Computed properties of Nb3SbO10 (Cm)

Nb3SbO10 was derived from V2O5 (Cmcm) by replacing V by Sb, then replacing 75% of the Sb by Nb in an ordered pattern.

Structure relaxed by PBEsol in the program Quantum ESPRESSO. Also run on that structure: the hybrid HSE06@PBE (GPAW). Relaxed separately: the machine-learned potential SevenNet-0.

Computing times, on virtual CPUs of a shared server
Method | k-points | One run
PBEsol (Quantum ESPRESSO) | 7×7×3 | 4.9 min on 6 CPUs
r2SCAN (VASP) | 7×7×3 | not given
HSE06@PBE (GPAW) | 4×4×2 | not given
SevenNet-0 | n/a | under 1 s on 1 CPU
One run is the wall time to compute the 14-atom cell from scratch, at fixed geometry with those k-points, plus any analysis of its bands, orbitals and charges, which differs between methods.

data_Nb3SbO10
_symmetry_space_group_name_H-M 'Cm'
_symmetry_Int_Tables_number 8
_cell_length_a 10.15
_cell_length_b 3.819
_cell_length_c 10.187
_cell_angle_alpha 90
_cell_angle_beta 91.14
_cell_angle_gamma 90
loop_
_atom_site_label
_atom_site_fract_x
_atom_site_fract_y
_atom_site_fract_z
O1 0.3058 0 0.2514
O2 0.5601 0 0.3883
O3 0.8263 0 0.4569
O4 0.2013 0 0.5402
O5 0.4661 0 0.6091
O6 0.6827 0 0.7518
O7 0.444 0 0.8863
O8 0.5352 0 0.1131
O9 0.1665 0 0.9578
O10 0.8121 0 0.0431
Sb1 0.3764 0 0.4306
Nb1 0.6463 0 0.5679
Nb2 0.618 0 0.9293
Nb3 0.3591 0 0.0741

Method | Band gap (eV) | Formation energy (eV/atom) | Volume per atom (Å³) | Bulk modulus (GPa)
PBEsol | 2.43 | −2.304 | 14.10 | n/a
HSE06@PBE | 4.25 | n/a | n/a | n/a
SevenNet-0 | n/a | −2.187 | 14.83 | 90

In PBEsol the gap is indirect; the valence edge is mainly O p; the conduction edge is mainly Nb d.

At 0 K, SevenNet-0 finds no imaginary vibration in a supercell of 56 atoms. Its PBEsol energy of mixing from Sb2O5 and Nb2O5 in the Cmcm structure is +16 meV/atom.